Relaxed structures: Ti2CoZn

Films of Ti2CoZn with (110) faces were cut to different thicknesses. Each has the bulk's composition, and bare surfaces. Indices refer to the conventional cell of the ordered crystal (P4/mmm). The in-plane lattice was held at the bulk's, and all atoms relaxed.

The (110) surface of Ti2CoZn (P4/mmm), 4.2 Å film, relaxed in r2SCAN:
8
Lattice="6.1809 0 0 0 4.2596 0 0 0 15.1141" pbc="T T F"
Ti 1.372 2.13 6.465
Ti 4.809 2.13 6.465
Zn 3.09 0 6.573
Co 0 0 6.775
Co 0 2.13 8.339
Zn 3.09 2.13 8.541
Ti 1.372 0 8.649
Ti 4.809 0 8.649

The (110) surface of Ti2CoZn (P4/mmm), 4.2 Å film, relaxed in PBEsol:
8
Lattice="6.1536 0 0 0 4.2304 0 0 0 15.1141" pbc="T T F"
Ti 1.367 2.115 6.475
Ti 4.787 2.115 6.475
Zn 3.077 0 6.584
Co 0 0 6.776
Co 0 2.115 8.338
Zn 3.077 2.115 8.53
Ti 1.367 0 8.64
Ti 4.787 0 8.64

The (110) surface of Ti2CoZn (P4/mmm), 4.2 Å film, relaxed in r2SCAN+rVV10:
8
Lattice="6.159 0 0 0 4.248 0 0 0 15.1141" pbc="T T F"
Ti 1.369 2.124 6.455
Ti 4.79 2.124 6.455
Zn 3.079 0 6.581
Co 0 0 6.776
Co 0 2.124 8.338
Zn 3.079 2.124 8.533
Ti 1.369 0 8.659
Ti 4.79 0 8.659

The (110) surface of Ti2CoZn (P4/mmm), 6.3 Å film, spin-polarized, relaxed in r2SCAN:
12
Lattice="6.1809 0 0 0 4.2596 0 0 0 17.2283" pbc="T T F"
Zn 3.09 0 6.448
Ti 1.378 2.13 6.43
Ti 4.803 2.13 6.43
Co 0 0 6.688
Ti 1.459 0 8.614
Ti 4.722 0 8.614
Co 0 2.13 8.614
Zn 3.09 2.13 8.614
Co 0 0 10.54
Zn 3.09 0 10.78
Ti 1.378 2.13 10.798
Ti 4.803 2.13 10.798

The (110) surface of Ti2CoZn (P4/mmm), 6.3 Å film, spin-polarized, relaxed in PBEsol:
12
Lattice="6.1536 0 0 0 4.2304 0 0 0 17.2283" pbc="T T F"
Zn 3.077 0 6.462
Ti 1.361 2.115 6.479
Ti 4.793 2.115 6.479
Co 0 0 6.758
Ti 1.449 0 8.614
Ti 4.704 0 8.614
Co 0 2.115 8.614
Zn 3.077 2.115 8.614
Co 0 0 10.47
Ti 1.361 2.115 10.749
Ti 4.793 2.115 10.749
Zn 3.077 0 10.766

The (110) surface of Ti2CoZn (P4/mmm), 6.3 Å film, spin-polarized, relaxed in r2SCAN+rVV10:
12
Lattice="6.159 0 0 0 4.248 0 0 0 17.2283" pbc="T T F"
Ti 1.375 2.124 6.428
Ti 4.784 2.124 6.428
Zn 3.079 0 6.454
Co 0 0 6.694
Ti 1.455 0 8.614
Ti 4.704 0 8.614
Co 0 2.124 8.614
Zn 3.079 2.124 8.614
Co 0 0 10.534
Zn 3.079 0 10.774
Ti 1.375 2.124 10.8
Ti 4.784 2.124 10.8

The (110) surface of Ti2CoZn (P4/mmm), 8.5 Å film, spin-polarized, relaxed in r2SCAN:
16
Lattice="6.1809 0 0 0 4.2596 0 0 0 19.3424" pbc="T T F"
Ti 1.369 2.13 6.405
Ti 4.812 2.13 6.405
Zn 3.09 0 6.452
Co 0 0 6.689
Zn 3.09 2.13 8.527
Ti 1.47 0 8.586
Ti 4.711 0 8.586
Co 0 2.13 8.579
Co 0 0 10.763
Zn 3.09 0 10.816
Ti 1.47 2.13 10.756
Ti 4.711 2.13 10.756
Co 0 2.13 12.653
Ti 1.369 0 12.938
Ti 4.812 0 12.938
Zn 3.09 2.13 12.89

The (110) surface of Ti2CoZn (P4/mmm), 8.5 Å film, spin-polarized, relaxed in PBEsol:
16
Lattice="6.1536 0 0 0 4.2304 0 0 0 19.3424" pbc="T T F"
Zn 3.077 0 6.483
Ti 1.35 2.115 6.479
Ti 4.804 2.115 6.479
Co 0 0 6.765
Zn 3.077 2.115 8.54
Ti 1.454 0 8.621
Ti 4.7 0 8.621
Co 0 2.115 8.619
Co 0 0 10.724
Ti 1.454 2.115 10.722
Ti 4.7 2.115 10.722
Zn 3.077 0 10.803
Co 0 2.115 12.577
Ti 1.35 0 12.863
Ti 4.804 0 12.863
Zn 3.077 2.115 12.859

The (110) surface of Ti2CoZn (P4/mmm), 8.5 Å film, spin-polarized, relaxed in r2SCAN+rVV10:
16
Lattice="6.159 0 0 0 4.248 0 0 0 19.3424" pbc="T T F"
Ti 1.366 2.124 6.405
Ti 4.793 2.124 6.405
Zn 3.079 0 6.463
Co 0 0 6.698
Zn 3.079 2.124 8.525
Ti 1.466 0 8.592
Ti 4.693 0 8.592
Co 0 2.124 8.581
Co 0 0 10.761
Zn 3.079 0 10.818
Ti 1.466 2.124 10.75
Ti 4.693 2.124 10.75
Co 0 2.124 12.644
Ti 1.366 0 12.937
Ti 4.793 0 12.937
Zn 3.079 2.124 12.88

The (110) surface of Ti2CoZn (P4/mmm), 10.6 Å film, spin-polarized, relaxed in r2SCAN:
20
Lattice="6.1809 0 0 0 4.2596 0 0 0 21.4566" pbc="T T F"
Zn 3.09 0 6.429
Ti 1.37 2.13 6.38
Ti 4.811 2.13 6.38
Co 0 0 6.652
Zn 3.09 2.13 8.508
Ti 1.46 0 8.562
Ti 4.721 0 8.562
Co 0 2.13 8.56
Co 0 0 10.728
Zn 3.09 0 10.728
Ti 1.475 2.13 10.728
Ti 4.706 2.13 10.728
Ti 1.46 0 12.895
Ti 4.721 0 12.895
Co 0 2.13 12.897
Zn 3.09 2.13 12.948
Co 0 0 14.804
Zn 3.09 0 15.028
Ti 1.37 2.13 15.077
Ti 4.811 2.13 15.077

The (110) surface of Ti2CoZn (P4/mmm), 10.6 Å film, spin-polarized, relaxed in PBEsol:
20
Lattice="6.1536 0 0 0 4.2304 0 0 0 21.4566" pbc="T T F"
Zn 3.077 0 6.489
Ti 1.35 2.115 6.48
Ti 4.803 2.115 6.48
Co 0 0 6.761
Ti 1.444 0 8.62
Ti 4.709 0 8.62
Co 0 2.115 8.627
Zn 3.077 2.115 8.551
Co 0 0 10.728
Zn 3.077 0 10.728
Ti 1.454 2.115 10.728
Ti 4.7 2.115 10.728
Ti 1.444 0 12.837
Ti 4.709 0 12.837
Co 0 2.115 12.83
Zn 3.077 2.115 12.906
Co 0 0 14.696
Zn 3.077 0 14.967
Ti 1.35 2.115 14.976
Ti 4.803 2.115 14.976

The (110) surface of Ti2CoZn (P4/mmm), 10.6 Å film, spin-polarized, relaxed in r2SCAN+rVV10:
20
Lattice="6.159 0 0 0 4.248 0 0 0 21.4566" pbc="T T F"
Zn 3.079 0 6.442
Ti 1.367 2.124 6.384
Ti 4.792 2.124 6.384
Co 0 0 6.664
Zn 3.079 2.124 8.512
Ti 1.455 0 8.57
Ti 4.703 0 8.57
Co 0 2.124 8.565
Co 0 0 10.728
Zn 3.079 0 10.728
Ti 1.473 2.124 10.728
Ti 4.686 2.124 10.728
Ti 1.455 0 12.887
Ti 4.703 0 12.887
Co 0 2.124 12.891
Zn 3.079 2.124 12.945
Co 0 0 14.793
Zn 3.079 0 15.015
Ti 1.367 2.124 15.073
Ti 4.792 2.124 15.073
